Relaxed structures: Rb3TaO8

In Rb3TaO8, every Rb atom was replaced by K or Cs. Each began in the structure of Rb3TaO8, and the atoms and the lattice relaxed within its symmetry.

Rb3TaO8 (I-42m), relaxed in PBEsol (VASP):
{"group": "I-42m", "cell": {"a": 7.063, "c": 7.962}, "sites": [["O", "8i", 0.1357, 0.1357, 0.814], ["O", "8i", 0.2057, 0.2057, 0.9803], ["Rb", "2b", 0, 0, 0.5], ["Rb", "4d", 0, 0.5, 0.25], ["Ta", "2a", 0, 0, 0]]}

Rb3TaO8 (I-42m), relaxed in WC (SIESTA):
{"group": "I-42m", "cell": {"a": 7.03, "c": 7.9}, "sites": [["O", "8i", 0.1362, 0.1362, 0.8124], ["O", "8i", 0.2066, 0.2066, 0.9813], ["Rb", "2b", 0, 0, 0.5], ["Rb", "4d", 0, 0.5, 0.25], ["Ta", "2a", 0, 0, 0]]}

K3TaO8 (I-42m), relaxed in PBEsol (VASP):
{"group": "I-42m", "cell": {"a": 6.796, "c": 7.788}, "sites": [["K", "2b", 0, 0, 0.5], ["K", "4d", 0, 0.5, 0.25], ["O", "8i", 0.1408, 0.1408, 0.8095], ["O", "8i", 0.2134, 0.2134, 0.9798], ["Ta", "2a", 0, 0, 0]]}

K3TaO8 (I-42m), relaxed in LDA (GPAW):
{"group": "I-42m", "cell": {"a": 6.649, "c": 7.451}, "sites": [["K", "2b", 0, 0, 0.5], ["K", "4d", 0, 0.5, 0.25], ["O", "8i", 0.1421, 0.1421, 0.8031], ["O", "8i", 0.2158, 0.2158, 0.9778], ["Ta", "2a", 0, 0, 0]]}

K3TaO8 (I-42m), relaxed in WC (SIESTA):
{"group": "I-42m", "cell": {"a": 6.778, "c": 7.714}, "sites": [["K", "2b", 0, 0, 0.5], ["K", "4d", 0, 0.5, 0.25], ["O", "8i", 0.1411, 0.1411, 0.8075], ["O", "8i", 0.2139, 0.2139, 0.9807], ["Ta", "2a", 0, 0, 0]]}

Cs3TaO8 (I-42m), relaxed in PBEsol (VASP):
{"group": "I-42m", "cell": {"a": 7.378, "c": 8.2}, "sites": [["Cs", "2b", 0, 0, 0.5], ["Cs", "4d", 0, 0.5, 0.25], ["O", "8i", 0.1303, 0.1303, 0.8196], ["O", "8i", 0.1972, 0.1972, 0.981], ["Ta", "2a", 0, 0, 0]]}

Cs3TaO8 (I-42m), relaxed in WC (SIESTA):
{"group": "I-42m", "cell": {"a": 7.312, "c": 8.099}, "sites": [["Cs", "2b", 0, 0, 0.5], ["Cs", "4d", 0, 0.5, 0.25], ["O", "8i", 0.1313, 0.1313, 0.8173], ["O", "8i", 0.1989, 0.1989, 0.9819], ["Ta", "2a", 0, 0, 0]]}

K3TaO8 (I-42m), held on the lattice of Rb3TaO8, relaxed in PBEsol (VASP):
{"group": "I-42m", "cell": {"a": 7.063, "c": 7.962}, "sites": [["K", "2b", 0, 0, 0.5], ["K", "4d", 0, 0.5, 0.25], ["O", "8i", 0.1368, 0.1368, 0.8135], ["O", "8i", 0.2062, 0.2062, 0.9806], ["Ta", "2a", 0, 0, 0]]}

K3TaO8 (I-42m), held on the lattice of Rb3TaO8, relaxed in LDA (GPAW):
{"group": "I-42m", "cell": {"a": 6.927, "c": 7.658}, "sites": [["K", "2b", 0, 0, 0.5], ["K", "4d", 0, 0.5, 0.25], ["O", "8i", 0.1379, 0.1379, 0.808], ["O", "8i", 0.2082, 0.2082, 0.9786], ["Ta", "2a", 0, 0, 0]]}

K3TaO8 (I-42m), held on the lattice of Rb3TaO8, relaxed in WC (SIESTA):
{"group": "I-42m", "cell": {"a": 7.03, "c": 7.898}, "sites": [["K", "2b", 0, 0, 0.5], ["K", "4d", 0, 0.5, 0.25], ["O", "8i", 0.1373, 0.1373, 0.8119], ["O", "8i", 0.2071, 0.2071, 0.9816], ["Ta", "2a", 0, 0, 0]]}
